Relaxed structures: ICl

In ICl, one I atom in 16 was replaced by Se, Br or Te. All runs used one cell of 32 atoms, in which the atoms and the lattice relaxed.

ICl (Cmcm), relaxed in r2SCAN+D3(BJ) (our DFT code):
{"group": "Cmcm", "cell": {"a": 6.84, "b": 4.904, "c": 8.274}, "sites": [["Cl", "4c", 0, 0.3113, 0.25], ["I", "4a", 0, 0, 0]]}

ICl (Cmcm), relaxed in rVV10 (our DFT code):
{"group": "Cmcm", "cell": {"a": 6.8, "b": 4.714, "c": 8.452}, "sites": [["Cl", "4c", 0, 0.3283, 0.25], ["I", "4a", 0, 0, 0]]}

ICl (Cmcm), relaxed in optPBE-vdW (VASP):
{"group": "Cmcm", "cell": {"a": 7.02, "b": 4.909, "c": 8.434}, "sites": [["Cl", "4c", 0, 0.3134, 0.25], ["I", "4a", 0, 0, 0]]}

ICl (Cmcm), relaxed in r2SCAN+rVV10 (our DFT code):
{"group": "Cmcm", "cell": {"a": 6.738, "b": 4.853, "c": 8.249}, "sites": [["Cl", "4c", 0, 0.3166, 0.25], ["I", "4a", 0, 0, 0]]}

Se substituting for I in ICl (Cmcm), 1 in 16, spin-polarized, relaxed in r2SCAN+D3(BJ) (our DFT code):
{"group": "C2/m", "cell": {"a": 16.602, "b": 13.625, "c": 12.747, "beta": 130.45}, "sites": [["Cl", "4i", 0.0449, 0.5, 0.8416], ["Cl", "4i", 0.0499, 0, 0.8606], ["Cl", "4i", 0.203, 0, 0.6574], ["Cl", "4i", 0.2032, 0.5, 0.6559], ["Cl", "8j", 0.0781, 0.2462, 0.404], ["Cl", "8j", 0.1723, 0.2496, 0.0915], ["I", "2b", 0, 0.5, 0], ["I", "2c", 0, 0, 0.5], ["I", "2d", 0, 0.5, 0.5], ["I", "4i", 0.2487, 0.5, 0.9936], ["I", "4i", 0.2499, 0.5, 0.4994], ["I", "8j", 0.1243, 0.2484, 0.7509], ["I", "8j", 0.1247, 0.2475, 0.2466], ["Se", "2a", 0, 0, 0]]}

Se substituting for I in ICl (Cmcm), 1 in 16, spin-polarized, relaxed in rVV10 (our DFT code) (doubtful: it relaxed to a cell whose proportions differ from the given one's by over 8%):
{"group": "C2/m", "cell": {"a": 17.056, "b": 13.575, "c": 12.541, "beta": 132.66}, "sites": [["Cl", "4i", 0.0401, 0.5, 0.8323], ["Cl", "4i", 0.0466, 0, 0.8539], ["Cl", "4i", 0.2076, 0, 0.6678], ["Cl", "4i", 0.2082, 0.5, 0.6643], ["Cl", "8j", 0.0824, 0.2445, 0.412], ["Cl", "8j", 0.1681, 0.2501, 0.082], ["I", "2b", 0, 0.5, 0], ["I", "2c", 0, 0, 0.5], ["I", "2d", 0, 0.5, 0.5], ["I", "4i", 0.2484, 0.5, 0.9931], ["I", "4i", 0.25, 0, 0.5016], ["I", "8j", 0.1239, 0.2458, 0.2445], ["I", "8j", 0.1241, 0.2479, 0.7504], ["Se", "2a", 0, 0, 0]]}

Se substituting for I in ICl (Cmcm), 1 in 16, spin-polarized, relaxed in optPBE-vdW (VASP):
{"group": "C2/m", "cell": {"a": 16.938, "b": 13.988, "c": 12.86, "beta": 131.02}, "sites": [["Cl", "4i", 0.0442, 0.5, 0.8404], ["Cl", "4i", 0.0497, 0, 0.8604], ["Cl", "4i", 0.2036, 0, 0.6589], ["Cl", "4i", 0.2039, 0.5, 0.6569], ["Cl", "8j", 0.0786, 0.2458, 0.4049], ["Cl", "8j", 0.1719, 0.2498, 0.0903], ["I", "2b", 0, 0.5, 0], ["I", "2c", 0, 0, 0.5], ["I", "2d", 0, 0.5, 0.5], ["I", "4i", 0.2486, 0.5, 0.9935], ["I", "4i", 0.2499, 0.5, 0.4991], ["I", "8j", 0.1242, 0.2483, 0.7508], ["I", "8j", 0.1246, 0.2472, 0.2462], ["Se", "2a", 0, 0, 0]]}

Se substituting for I in ICl (Cmcm), 1 in 16, spin-polarized, relaxed in r2SCAN+rVV10 (our DFT code):
{"group": "C2/m", "cell": {"a": 16.565, "b": 13.427, "c": 12.655, "beta": 130.69}, "sites": [["Cl", "4i", 0.0437, 0.5, 0.8391], ["Cl", "4i", 0.0487, 0, 0.8579], ["Cl", "4i", 0.2043, 0, 0.6601], ["Cl", "4i", 0.2045, 0.5, 0.6584], ["Cl", "8j", 0.0793, 0.2463, 0.4066], ["Cl", "8j", 0.1711, 0.2497, 0.0889], ["I", "2b", 0, 0.5, 0], ["I", "2c", 0, 0, 0.5], ["I", "2d", 0, 0.5, 0.5], ["I", "4i", 0.2488, 0.5, 0.9939], ["I", "4i", 0.2499, 0.5, 0.4993], ["I", "8j", 0.1242, 0.2485, 0.7507], ["I", "8j", 0.1246, 0.2475, 0.2464], ["Se", "2a", 0, 0, 0]]}

Br substituting for I in ICl (Cmcm), 1 in 16, relaxed in r2SCAN+D3(BJ) (our DFT code):
{"group": "C2/m", "cell": {"a": 16.485, "b": 13.65, "c": 12.786, "beta": 130.12}, "sites": [["Br", "2a", 0, 0, 0], ["Cl", "4i", 0.0451, 0, 0.8538], ["Cl", "4i", 0.0491, 0.5, 0.8457], ["Cl", "4i", 0.2034, 0.5, 0.6548], ["Cl", "4i", 0.2037, 0, 0.6592], ["Cl", "8j", 0.0785, 0.2485, 0.4061], ["Cl", "8j", 0.1715, 0.2498, 0.0921], ["I", "2b", 0, 0.5, 0], ["I", "2c", 0, 0, 0.5], ["I", "2d", 0, 0.5, 0.5], ["I", "4i", 0.2475, 0, 0.0036], ["I", "4i", 0.2491, 0.5, 0.4971], ["I", "8j", 0.1248, 0.2494, 0.7504], ["I", "8j", 0.1248, 0.2487, 0.2486]]}

Br substituting for I in ICl (Cmcm), 1 in 16, relaxed in rVV10 (our DFT code):
{"group": "C2/m", "cell": {"a": 16.842, "b": 13.575, "c": 12.603, "beta": 131.88}, "sites": [["Br", "2a", 0, 0, 0], ["Cl", "4i", 0.0408, 0, 0.8447], ["Cl", "4i", 0.045, 0.5, 0.8372], ["Cl", "4i", 0.2075, 0.5, 0.6623], ["Cl", "4i", 0.2083, 0, 0.6695], ["Cl", "8j", 0.0828, 0.248, 0.4148], ["Cl", "8j", 0.1671, 0.2493, 0.0831], ["I", "2b", 0, 0.5, 0], ["I", "2c", 0, 0, 0.5], ["I", "2d", 0, 0.5, 0.5], ["I", "4i", 0.2474, 0, 0.0033], ["I", "4i", 0.2485, 0.5, 0.4954], ["I", "8j", 0.1246, 0.2478, 0.2482], ["I", "8j", 0.1248, 0.2494, 0.7503]]}

Br substituting for I in ICl (Cmcm), 1 in 16, relaxed in optPBE-vdW (VASP):
{"group": "C2/m", "cell": {"a": 16.797, "b": 14.004, "c": 12.902, "beta": 130.6}, "sites": [["Br", "2a", 0, 0, 0], ["Cl", "4i", 0.0444, 0, 0.8519], ["Cl", "4i", 0.0488, 0.5, 0.8449], ["Cl", "4i", 0.2039, 0.5, 0.6556], ["Cl", "4i", 0.2043, 0, 0.6607], ["Cl", "8j", 0.079, 0.2483, 0.4072], ["Cl", "8j", 0.1709, 0.2494, 0.0911], ["I", "2b", 0, 0.5, 0], ["I", "2c", 0, 0, 0.5], ["I", "2d", 0, 0.5, 0.5], ["I", "4i", 0.2472, 0, 0.0031], ["I", "4i", 0.249, 0.5, 0.4967], ["I", "8j", 0.1247, 0.2484, 0.2486], ["I", "8j", 0.1248, 0.2495, 0.7503]]}

Br substituting for I in ICl (Cmcm), 1 in 16, relaxed in r2SCAN+rVV10 (our DFT code):
{"group": "C2/m", "cell": {"a": 16.439, "b": 13.444, "c": 12.693, "beta": 130.34}, "sites": [["Br", "2a", 0, 0, 0], ["Cl", "4i", 0.044, 0, 0.8513], ["Cl", "4i", 0.0477, 0.5, 0.8429], ["Cl", "4i", 0.2047, 0.5, 0.6574], ["Cl", "4i", 0.205, 0, 0.662], ["Cl", "8j", 0.0798, 0.2486, 0.4087], ["Cl", "8j", 0.1702, 0.2498, 0.0895], ["I", "2b", 0, 0.5, 0], ["I", "2c", 0, 0, 0.5], ["I", "2d", 0, 0.5, 0.5], ["I", "4i", 0.2476, 0, 0.0036], ["I", "4i", 0.2491, 0.5, 0.497], ["I", "8j", 0.1248, 0.2494, 0.7504], ["I", "8j", 0.1248, 0.2487, 0.2485]]}

Te substituting for I in ICl (Cmcm), 1 in 16, spin-polarized, relaxed in r2SCAN+D3(BJ) (our DFT code):
{"group": "C2/m", "cell": {"a": 16.678, "b": 13.631, "c": 12.787, "beta": 130.62}, "sites": [["Cl", "4i", 0.0426, 0.5, 0.8399], ["Cl", "4i", 0.0519, 0, 0.8492], ["Cl", "4i", 0.2023, 0, 0.6537], ["Cl", "4i", 0.2033, 0.5, 0.6576], ["Cl", "8j", 0.077, 0.2471, 0.4029], ["Cl", "8j", 0.1723, 0.2485, 0.0927], ["I", "2b", 0, 0.5, 0], ["I", "2c", 0, 0, 0.5], ["I", "2d", 0, 0.5, 0.5], ["I", "4i", 0.2464, 0.5, 0.9979], ["I", "4i", 0.2489, 0, 0.4972], ["I", "8j", 0.1241, 0.2479, 0.247], ["I", "8j", 0.125, 0.2495, 0.751], ["Te", "2a", 0, 0, 0]]}

Te substituting for I in ICl (Cmcm), 1 in 16, spin-polarized, relaxed in rVV10 (our DFT code):
{"group": "C2/m", "cell": {"a": 17.114, "b": 13.586, "c": 12.586, "beta": 132.78}, "sites": [["Cl", "4i", 0.0373, 0.5, 0.8299], ["Cl", "4i", 0.0481, 0, 0.8423], ["Cl", "4i", 0.2068, 0, 0.6631], ["Cl", "4i", 0.2095, 0.5, 0.6682], ["Cl", "8j", 0.0818, 0.2464, 0.4116], ["Cl", "8j", 0.1682, 0.2497, 0.0836], ["I", "2b", 0, 0.5, 0], ["I", "2c", 0, 0, 0.5], ["I", "2d", 0, 0.5, 0.5], ["I", "4i", 0.2457, 0.5, 0.9967], ["I", "4i", 0.248, 0, 0.4963], ["I", "8j", 0.1237, 0.2473, 0.2457], ["I", "8j", 0.1246, 0.2488, 0.7504], ["Te", "2a", 0, 0, 0]]}

Te substituting for I in ICl (Cmcm), 1 in 16, spin-polarized, relaxed in optPBE-vdW (VASP):
{"group": "C2/m", "cell": {"a": 17.011, "b": 13.994, "c": 12.9, "beta": 131.18}, "sites": [["Cl", "4i", 0.0415, 0.5, 0.8382], ["Cl", "4i", 0.0517, 0, 0.8495], ["Cl", "4i", 0.2028, 0, 0.6549], ["Cl", "4i", 0.2044, 0.5, 0.6593], ["Cl", "8j", 0.0778, 0.247, 0.404], ["Cl", "8j", 0.1719, 0.2491, 0.0916], ["I", "2b", 0, 0.5, 0], ["I", "2c", 0, 0, 0.5], ["I", "2d", 0, 0.5, 0.5], ["I", "4i", 0.2458, 0.5, 0.9972], ["I", "4i", 0.2486, 0, 0.4967], ["I", "8j", 0.1242, 0.2478, 0.2468], ["I", "8j", 0.1247, 0.2492, 0.7509], ["Te", "2a", 0, 0, 0]]}

Te substituting for I in ICl (Cmcm), 1 in 16, spin-polarized, relaxed in r2SCAN+rVV10 (our DFT code):
{"group": "C2/m", "cell": {"a": 16.638, "b": 13.434, "c": 12.697, "beta": 130.85}, "sites": [["Cl", "4i", 0.0415, 0.5, 0.8376], ["Cl", "4i", 0.0505, 0, 0.8463], ["Cl", "4i", 0.2036, 0, 0.6563], ["Cl", "4i", 0.2047, 0.5, 0.6603], ["Cl", "8j", 0.0784, 0.2473, 0.4056], ["Cl", "8j", 0.171, 0.2486, 0.0902], ["I", "2b", 0, 0.5, 0], ["I", "2c", 0, 0, 0.5], ["I", "2d", 0, 0.5, 0.5], ["I", "4i", 0.2467, 0.5, 0.9983], ["I", "4i", 0.2489, 0, 0.4971], ["I", "8j", 0.1241, 0.248, 0.2469], ["I", "8j", 0.1249, 0.2496, 0.7509], ["Te", "2a", 0, 0, 0]]}
